Relaxed structures: Au3Ag3Sn2

Shear strain was applied to Au3Ag3Sn2 between [001] and [010]. The strain is the decrease of the right angle between them, in hundredths of a radian. Indices refer to the conventional cell of the ordered crystal (Pm). On the hexagonal axes of the simpler crystal in which Ag and Au aren't told apart, [001] is of the type <0001> and [010] is of the type <11-20>. Only the atoms relaxed in the strained cells.

Au3Ag3Sn2 (Pm), relaxed in PBEsol (VASP):
{"group": "Pm", "cell": {"a": 5.323, "b": 3.033, "c": 9.326, "beta": 90.21}, "sites": [["Ag", "1a", 0.6672, 0, 0.7375], ["Ag", "1a", 0.6681, 0, 0.2632], ["Ag", "1b", 0.1645, 0.5, 0.2608], ["Au", "1a", 0.9997, 0, 0.5003], ["Au", "1b", 0.1709, 0.5, 0.7419], ["Au", "1b", 0.4955, 0.5, 0.4991], ["Sn", "1a", 0.0006, 0, 0.9962], ["Sn", "1b", 0.5001, 0.5, 0.0009]]}

Au3Ag3Sn2 (Pm), +1.5% shear strain between [001] and [010], relaxed in PBEsol (VASP):
8
Lattice="-0.02 -0.0002 -5.321 0.0227 3.0345 0 9.3262 0.07 -0.0012" pbc="T T T"
Ag 2.442 0.053 -3.556
Ag 6.887 3.06 -3.551
Sn 0.01 1.517 -2.659
Au 4.656 1.556 -2.639
Au 6.927 1.537 -0.911
Ag 2.441 1.562 -0.875
Au 4.689 3.064 -0.001
Sn 9.314 3.102 -0.002

Au3Ag3Sn2 (Pm), +3% shear strain between [001] and [010], relaxed in PBEsol (VASP):
8
Lattice="-0.02 -0.0003 -5.321 0.0455 3.0345 0 9.3262 0.14 -0.0012" pbc="T T T"
Sn 9.32 3.171 -5.313
Ag 2.443 0.104 -3.559
Ag 6.908 3.086 -3.555
Sn 0.019 1.517 -2.649
Au 4.667 1.595 -2.642
Ag 2.454 1.606 -0.879
Au 6.936 1.556 -0.914
Au 4.711 3.095 -0.003

Au3Ag3Sn2 (Pm), +4.5% shear strain between [001] and [010], relaxed in PBEsol (VASP):
8
Lattice="-0.02 -0.0005 -5.321 0.0682 3.0345 0 9.3262 0.2099 -0.0012" pbc="T T T"
Sn 9.347 3.242 -5.295
Ag 2.445 0.158 -3.564
Ag 6.928 3.11 -3.563
Sn 0.027 1.517 -2.632
Au 4.678 1.635 -2.648
Au 6.944 1.571 -0.921
Ag 2.468 1.651 -0.885
Au 4.734 3.125 -0.008
